Relaxed structures: In4AlAs5

Shear strain was applied to In4AlAs5 between [0001] and [1-100]. The strain is the decrease of the right angle between them, in hundredths of a radian. Indices refer to the conventional cell of the ordered crystal (R3m). On the cubic axes of the simpler crystal in which Al and In aren't told apart, [0001] is of the type <111> and [1-100] is of the type <211>. Only the atoms relaxed in the strained cells.

In4AlAs5 (R3m), +1.5% shear strain between [0001] and [1-100], relaxed in r2SCAN (VASP):
{"group": "Cm", "cell": {"a": 7.376, "b": 4.258, "c": 17.53, "beta": 97.2}, "sites": [["Al", "2a", 0.3496, 0.5, 0.5499], ["As", "2a", 0.0974, 0.5, 0.7961], ["As", "2a", 0.1958, 0, 0.5905], ["As", "2a", 0.3033, 0.5, 0.409], ["As", "2a", 0.4014, 0, 0.2047], ["As", "2a", 0.4996, 0.5, 0.0004], ["In", "2a", 0.0517, 0, 0.1521], ["In", "2a", 0.1499, 0.5, 0.9477], ["In", "2a", 0.2477, 0, 0.7432], ["In", "2a", 0.4536, 0, 0.3563]]}

In4AlAs5 (R3m), +1.5% shear strain between [0001] and [1-100], relaxed in PBEsol (VASP):
{"group": "Cm", "cell": {"a": 7.363, "b": 4.251, "c": 17.476, "beta": 97.21}, "sites": [["Al", "2a", 0.3499, 0.5, 0.5503], ["As", "2a", 0.0975, 0.5, 0.7961], ["As", "2a", 0.1959, 0, 0.5906], ["As", "2a", 0.303, 0.5, 0.4087], ["As", "2a", 0.4013, 0, 0.2046], ["As", "2a", 0.4995, 0.5, 0.0004], ["In", "2a", 0.0517, 0, 0.1521], ["In", "2a", 0.1499, 0.5, 0.9478], ["In", "2a", 0.2478, 0, 0.7433], ["In", "2a", 0.4535, 0, 0.3562]]}

In4AlAs5 (R3m), +3% shear strain between [0001] and [1-100], relaxed in r2SCAN (VASP):
{"group": "Cm", "cell": {"a": 7.377, "b": 4.258, "c": 17.495, "beta": 96.36}, "sites": [["Al", "2a", 0.3492, 0.5, 0.5499], ["As", "2a", 0.0962, 0.5, 0.7961], ["As", "2a", 0.1947, 0, 0.5905], ["As", "2a", 0.3035, 0.5, 0.409], ["As", "2a", 0.4013, 0, 0.2047], ["As", "2a", 0.499, 0.5, 0.0004], ["In", "2a", 0.0528, 0, 0.1521], ["In", "2a", 0.1505, 0.5, 0.9477], ["In", "2a", 0.2477, 0, 0.7432], ["In", "2a", 0.4551, 0, 0.3563]]}

In4AlAs5 (R3m), +3% shear strain between [0001] and [1-100], relaxed in PBEsol (VASP):
{"group": "Cm", "cell": {"a": 7.363, "b": 4.251, "c": 17.441, "beta": 96.37}, "sites": [["Al", "2a", 0.3495, 0.5, 0.5503], ["As", "2a", 0.0963, 0.5, 0.7961], ["As", "2a", 0.1948, 0, 0.5906], ["As", "2a", 0.3032, 0.5, 0.4087], ["As", "2a", 0.4011, 0, 0.2046], ["As", "2a", 0.4989, 0.5, 0.0004], ["In", "2a", 0.0528, 0, 0.1521], ["In", "2a", 0.1505, 0.5, 0.9478], ["In", "2a", 0.2478, 0, 0.7433], ["In", "2a", 0.455, 0, 0.3562]]}

In4AlAs5 (R3m), +4.5% shear strain between [0001] and [1-100], relaxed in r2SCAN (VASP):
{"group": "Cm", "cell": {"a": 7.378, "b": 4.258, "c": 17.46, "beta": 95.51}, "sites": [["Al", "2a", 0.3488, 0.5, 0.5499], ["As", "2a", 0.095, 0.5, 0.7961], ["As", "2a", 0.1937, 0, 0.5905], ["As", "2a", 0.3039, 0.5, 0.409], ["As", "2a", 0.4011, 0, 0.2048], ["As", "2a", 0.4982, 0.5, 0.0005], ["In", "2a", 0.0539, 0, 0.1521], ["In", "2a", 0.151, 0.5, 0.9477], ["In", "2a", 0.2477, 0, 0.7432], ["In", "2a", 0.4567, 0, 0.3562]]}

In4AlAs5 (R3m), +4.5% shear strain between [0001] and [1-100], relaxed in PBEsol (VASP):
{"group": "Cm", "cell": {"a": 7.364, "b": 4.251, "c": 17.407, "beta": 95.52}, "sites": [["Al", "2a", 0.3492, 0.5, 0.5503], ["As", "2a", 0.0951, 0.5, 0.7962], ["As", "2a", 0.1938, 0, 0.5906], ["As", "2a", 0.3034, 0.5, 0.4087], ["As", "2a", 0.401, 0, 0.2046], ["As", "2a", 0.4982, 0.5, 0.0004], ["In", "2a", 0.0539, 0, 0.1521], ["In", "2a", 0.151, 0.5, 0.9478], ["In", "2a", 0.2479, 0, 0.7433], ["In", "2a", 0.4565, 0, 0.3561]]}
